Crystal record: SrInAgSSe2 (Cmcm)

This crystal was modelled from SrYAgSSe2 (Cmcm) by replacing Y by Sc, then replacing Sc by In.

The geometry is from r2SCAN (VASP, 500 eV cutoff) under symmetry constraints. Single-point runs followed with G0W0@HSE06 (VASP). Values from PBEsol (GPAW) follow a separate relaxation.

Computing times, on virtual CPUs of a shared Intel Xeon server
Method | k-points | One run
r2SCAN (VASP) | 7×7×3 | not given
r2SCAN (GPAW) | 7×7×3 | 19 min on 8 CPUs
PBEsol (GPAW) | 7×7×3 | 3.4 min on 8 CPUs
HSE06 (VASP) | 4×4×2 | not given
G0W0@HSE06 (VASP) | 3×3×1 | not given
evGW@r2SCAN (VASP) | 3×3×1 | not given
One run is the wall time to compute the 12-atom cell from scratch, at fixed geometry with those k-points, plus any analysis of its bands, orbitals and charges, which differs between methods. Semilocal runs correct the energies, forces and stresses of HSE06 (VASP) for a coarse k-mesh, and a single run's time leaves them out.

A machine-learned potential finds that this structure, once disturbed, distorts and gains at least 25 meV per atom. The G0W0@HSE06 k-mesh misses a band edge, which was reached by a step of 0.33 eV along the r2SCAN bands. The formation energy's elemental references include the S8 molecule.

The crystal is orthorhombic (Cmcm). Its primitive cell in POSCAR format:
SrInAgSSe2
1.0
2.0455 -6.5961 0
2.0455 6.5961 0
0 0 10.6711
S Se Sr In Ag
2 4 2 2 2
Direct
0.9205 0.0795 0.25
0.0795 0.9205 0.75
0.6406 0.3594 0.0413
0.3594 0.6406 0.9587
0.3594 0.6406 0.5413
0.6406 0.3594 0.4587
0.2584 0.7416 0.25
0.7416 0.2584 0.75
0 0 0
0 0 0.5
0.5368 0.4632 0.25
0.4632 0.5368 0.75

At 0 K, the machine-learned potential SevenNet-0 finds it unstable, with imaginary vibration at the zone centre (down to 50i cm⁻¹).

Property | Method and value
Band gap (eV) | r2SCAN gives 0.59, G0W0@HSE06 gives 1.15, PBEsol gives 0.12
Formation energy (eV/atom) | r2SCAN gives −1.052, PBEsol gives −0.889
Volume per atom (Å³) | r2SCAN gives 24.00, PBEsol gives 22.98
Harmonic-mean electron mass (m_e) | r2SCAN gives 0.132

In r2SCAN the gap is indirect; the valence edge is mainly Se p; the conduction edge is mainly In s and Se p. evGW@r2SCAN tends to overestimate gaps. The self-consistent evGW@r2SCAN in the program VASP gives a band gap of 1.11 eV.